Relaxed structures: Ba2PbSnO6

In Ba2PbSnO6, every Sn atom was replaced by Ge, Zr, Nb or Hf. Each began in the structure of Ba2PbSnO6, and the atoms and the lattice relaxed within its symmetry.

Ba2PbGeO6 (P4/mmm), unstable to distortion according to a learned potential, relaxed in PBEsol (VASP):
{"group": "P4/mmm", "cell": {"a": 5.758, "c": 4.154}, "sites": [["Ba", "2f", 0, 0.5, 0], ["Ge", "1d", 0.5, 0.5, 0.5], ["O", "1a", 0, 0, 0], ["O", "1c", 0.5, 0.5, 0], ["O", "4k", 0.2671, 0.2671, 0.5], ["Pb", "1b", 0, 0, 0.5]]}

Ba2PbZrO6 (P4/mmm), relaxed in r2SCAN (VASP):
{"group": "P4/mmm", "cell": {"a": 5.995, "c": 4.258}, "sites": [["Ba", "2f", 0, 0.5, 0], ["O", "1a", 0, 0, 0], ["O", "1c", 0.5, 0.5, 0], ["O", "4k", 0.2547, 0.2547, 0.5], ["Pb", "1b", 0, 0, 0.5], ["Zr", "1d", 0.5, 0.5, 0.5]]}

Ba2PbNbO6 (P4/mmm), unstable to distortion according to a learned potential, relaxed in r2SCAN (VASP):
{"group": "P4/mmm", "cell": {"a": 6.102, "c": 4.217}, "sites": [["Ba", "2f", 0, 0.5, 0], ["Nb", "1d", 0.5, 0.5, 0.5], ["O", "1a", 0, 0, 0], ["O", "1c", 0.5, 0.5, 0], ["O", "4k", 0.273, 0.273, 0.5], ["Pb", "1b", 0, 0, 0.5]]}

Ba2PbNbO6 (P4/mmm), unstable to distortion according to a learned potential, relaxed in PBEsol (VASP):
{"group": "P4/mmm", "cell": {"a": 6.066, "c": 4.197}, "sites": [["Ba", "2f", 0, 0.5, 0], ["Nb", "1d", 0.5, 0.5, 0.5], ["O", "1a", 0, 0, 0], ["O", "1c", 0.5, 0.5, 0], ["O", "4k", 0.2724, 0.2724, 0.5], ["Pb", "1b", 0, 0, 0.5]]}

Ba2PbHfO6 (P4/mmm), relaxed in r2SCAN (VASP):
{"group": "P4/mmm", "cell": {"a": 5.968, "c": 4.231}, "sites": [["Ba", "2f", 0, 0.5, 0], ["Hf", "1d", 0.5, 0.5, 0.5], ["O", "1a", 0, 0, 0], ["O", "1c", 0.5, 0.5, 0], ["O", "4k", 0.2563, 0.2563, 0.5], ["Pb", "1b", 0, 0, 0.5]]}

Ba2PbGeO6 (P4/mmm), held on the lattice of Ba2PbSnO6, relaxed in r2SCAN (VASP):
{"group": "P4/mmm", "cell": {"a": 5.963, "c": 4.215}, "sites": [["Ba", "2f", 0, 0.5, 0], ["Ge", "1d", 0.5, 0.5, 0.5], ["O", "1a", 0, 0, 0], ["O", "1c", 0.5, 0.5, 0], ["O", "4k", 0.2691, 0.2691, 0.5], ["Pb", "1b", 0, 0, 0.5]]}

Ba2PbGeO6 (P4/mmm), held on the lattice of Ba2PbSnO6, relaxed in PBEsol (VASP):
{"group": "P4/mmm", "cell": {"a": 5.945, "c": 4.204}, "sites": [["Ba", "2f", 0, 0.5, 0], ["Ge", "1d", 0.5, 0.5, 0.5], ["O", "1a", 0, 0, 0], ["O", "1c", 0.5, 0.5, 0], ["O", "4k", 0.2686, 0.2686, 0.5], ["Pb", "1b", 0, 0, 0.5]]}
